Relaxed structures: W3MoS4Se4

Biaxial strain was applied to W3MoS4Se4 in the (100) plane. Positive strain is tensile. Indices refer to the conventional cell of the ordered crystal (Cm). The atoms and the rest of the lattice relaxed, so that the only stress is the imposed one.

W3MoS4Se4 (Cm), relaxed in PBE+D3(BJ) (VASP):
{"group": "Cm", "cell": {"a": 25.601, "b": 3.216, "c": 5.557, "beta": 101.38}, "sites": [["Mo", "2a", 0.1247, 0, 0.457], ["S", "2a", 0.064, 0, 0.7361], ["S", "2a", 0.1856, 0.5, 0.3471], ["S", "2a", 0.3141, 0, 0.6524], ["S", "2a", 0.4363, 0.5, 0.2643], ["Se", "2a", 0.0558, 0.5, 0.2308], ["Se", "2a", 0.1932, 0, 0.853], ["Se", "2a", 0.3065, 0.5, 0.1461], ["Se", "2a", 0.4445, 0, 0.7701], ["W", "2a", 0.1247, 0.5, 0.9598], ["W", "2a", 0.3753, 0, 0.0411], ["W", "2a", 0.3753, 0.5, 0.5421]]}

W3MoS4Se4 (Cm), -1.6% biaxial strain in the (100) plane, relaxed in PBE+D3(BJ) (VASP):
12
Lattice="-3.1644 0 0.0002 0 5.4686 0.0002 1.5821 -2.4852 -12.6241" pbc="T T T"
Se 0 2.002 -11.231
S -1.582 -0.724 -11.026
W 0 -1.641 -9.477
W -1.582 1.099 -9.477
S 0 2.005 -7.921
Se -1.582 -0.725 -7.729
Se 0 3.703 -4.887
S -1.583 0.978 -4.697
Mo 0 1.88 -3.148
W -1.583 4.63 -3.147
S 0 3.707 -1.604
Se -1.582 0.986 -1.4

W3MoS4Se4 (Cm), -0.8% biaxial strain in the (100) plane, relaxed in PBE+D3(BJ) (VASP):
{"group": "Cm", "cell": {"a": 25.668, "b": 3.19, "c": 5.513, "beta": 101.27}, "sites": [["Mo", "2a", 0.3753, 0.5, 0.543], ["S", "2a", 0.0635, 0, 0.7355], ["S", "2a", 0.186, 0.5, 0.3478], ["S", "2a", 0.3141, 0, 0.6525], ["S", "2a", 0.4362, 0.5, 0.2643], ["Se", "2a", 0.0553, 0.5, 0.2297], ["Se", "2a", 0.1937, 0, 0.8541], ["Se", "2a", 0.3066, 0.5, 0.147], ["Se", "2a", 0.4444, 0, 0.7693], ["W", "2a", 0.1246, 0, 0.4578], ["W", "2a", 0.1246, 0.5, 0.9589], ["W", "2a", 0.3753, 0, 0.0402]]}

W3MoS4Se4 (Cm), +0.8% biaxial strain in the (100) plane, relaxed in PBE+D3(BJ) (VASP):
{"group": "Cm", "cell": {"a": 25.537, "b": 3.242, "c": 5.602, "beta": 101.49}, "sites": [["Mo", "2a", 0.1247, 0, 0.457], ["S", "2a", 0.0642, 0, 0.7365], ["S", "2a", 0.1855, 0.5, 0.3467], ["S", "2a", 0.3144, 0, 0.6527], ["S", "2a", 0.4361, 0.5, 0.264], ["Se", "2a", 0.056, 0.5, 0.2309], ["Se", "2a", 0.1931, 0, 0.853], ["Se", "2a", 0.3067, 0.5, 0.1462], ["Se", "2a", 0.4443, 0, 0.7698], ["W", "2a", 0.1247, 0.5, 0.9599], ["W", "2a", 0.3754, 0, 0.0411], ["W", "2a", 0.3754, 0.5, 0.5421]]}

W3MoS4Se4 (Cm), +1.6% biaxial strain in the (100) plane, relaxed in PBE+D3(BJ) (VASP):
{"group": "Cm", "cell": {"a": 25.474, "b": 3.267, "c": 5.646, "beta": 101.61}, "sites": [["Mo", "2a", 0.1247, 0, 0.4571], ["S", "2a", 0.0644, 0, 0.7369], ["S", "2a", 0.1853, 0.5, 0.3465], ["S", "2a", 0.3146, 0, 0.6528], ["S", "2a", 0.4359, 0.5, 0.2637], ["Se", "2a", 0.0562, 0.5, 0.2311], ["Se", "2a", 0.193, 0, 0.8531], ["Se", "2a", 0.3069, 0.5, 0.1462], ["Se", "2a", 0.4442, 0, 0.7695], ["W", "2a", 0.1247, 0.5, 0.9601], ["W", "2a", 0.3754, 0, 0.041], ["W", "2a", 0.3754, 0.5, 0.542]]}

W3MoS4Se4 (Cm), +1.6% biaxial strain in the (100) plane, other dimensions held, relaxed in PBE+D3(BJ) (VASP):
{"group": "Cm", "cell": {"a": 25.62, "b": 3.267, "c": 5.646, "beta": 101.56}, "sites": [["Mo", "2a", 0.3753, 0.5, 0.543], ["S", "2a", 0.0644, 0, 0.7365], ["S", "2a", 0.1851, 0.5, 0.3468], ["S", "2a", 0.3151, 0, 0.6538], ["S", "2a", 0.4353, 0.5, 0.2629], ["Se", "2a", 0.0562, 0.5, 0.2306], ["Se", "2a", 0.1929, 0, 0.8535], ["Se", "2a", 0.3074, 0.5, 0.1472], ["Se", "2a", 0.4436, 0, 0.7688], ["W", "2a", 0.1246, 0, 0.458], ["W", "2a", 0.1247, 0.5, 0.9589], ["W", "2a", 0.3753, 0, 0.04]]}
